MnHfN2 (P3m1)

MnHfN2 was derived from ZnHfN2 (P3m1) by replacing Zn by Mn.

Method
Our DFT code relaxed the cell in r2SCAN, with our DFT code's soft PAW datasets, plane waves to 500 eV, Gaussian smearing of 0.1 eV. A copy was also relaxed with the hybrid HSE06 (our DFT code) and PBEsol (our DFT code).

Computing times, on virtual CPUs of a shared AMD EPYC server
Method | k-points | One run
r2SCAN (our DFT code) | 14×14×8 | 68 s on 1 CPU
PBEsol (our DFT code) | 14×14×8 | 35 s on 1 CPU
SCAN+rVV10 (VASP) | 14×14×8 | not given
r2SCAN+rVV10 (our DFT code) | 14×14×8 | 82 s on 1 CPU
HSE06 (our DFT code) | 13×13×8 | 53 s on 6 CPUs
RPA@r2SCAN (VASP) | n/a | not given
One run is the wall time to compute the 4-atom cell from scratch, at fixed geometry with those k-points, plus any analysis of its bands, orbitals and charges, which differs between methods. The RPA's time for a cell covers about twenty starts of its program, on the primitive cell and several k-meshes, which count as one run.

The properties listed below are for a state with no moment on Mn. The formation energy's elemental references include antiferromagnetic fcc Mn. HSE06 tends to make a metal's bands too wide and its moments too large, so a GGA is often nearer to measurement. The density of states is a broadened average over interpolated bands, and can be 20% or more from the value at the Fermi level itself. A review of the runs doubts the volume per atom, band gap, density of states and formation energy from r2SCAN (our DFT code), SCAN+rVV10 (VASP), r2SCAN+rVV10 (our DFT code) and HSE06 (our DFT code), as a missing or small moment may come from starting with too little spin, or none.

Structure
data_MnHfN2
_symmetry_space_group_name_H-M 'P3m1'
_symmetry_Int_Tables_number 156
_cell_length_a 3.165
_cell_length_b 3.165
_cell_length_c 5.036
_cell_angle_alpha 90
_cell_angle_beta 90
_cell_angle_gamma 120
loop_
_atom_site_label
_atom_site_fract_x
_atom_site_fract_y
_atom_site_fract_z
N1 0 0 0.6566
N2 0.6667 0.3333 0.1612
Mn1 0 0 0.0184
Hf1 0.3333 0.6667 0.4435

Properties
Formation energy (eV/atom): r2SCAN gives −0.942, HSE06 gives −0.524, PBEsol gives −1.023
Volume per atom (Å³): r2SCAN gives 10.92, HSE06 gives 10.99, PBEsol gives 10.71
Bulk modulus (GPa): PBEsol gives 266
Density of states at E_F (states/eV per atom): r2SCAN gives 0.54, HSE06 gives 0.29, PBEsol gives 0.75
Shear modulus (GPa): PBEsol gives 94
Debye temperature from elasticity (K): PBEsol gives 461

It has no band gap in r2SCAN, and the states at the Fermi level are mainly Mn d. It has none in HSE06 either. The machine-learned potential SevenNet-0 disagrees on the volume per atom, giving 12.24 Å³. LDA in the program VASP disagrees on the formation energy, giving −1.298 eV/atom. PBEsol+DMFT in the program w2dynamics has no result, as its moments came out too far above those with which the cell was relaxed.

Stability
At 0 K, r2SCAN finds no imaginary vibration at the zone centre. The RPA's numerical error is about 5 meV per atom in a crystal with a clear gap and 15 in one without, or at times three times that, so it doesn't resolve smaller differences. Its formation energies count from magnetic elements whose own energies can be 0.1 to 0.2 eV per atom off. In RPA@r2SCAN (VASP), at the r2SCAN geometry, this crystal's formation energy from the elements is −0.876 eV/atom.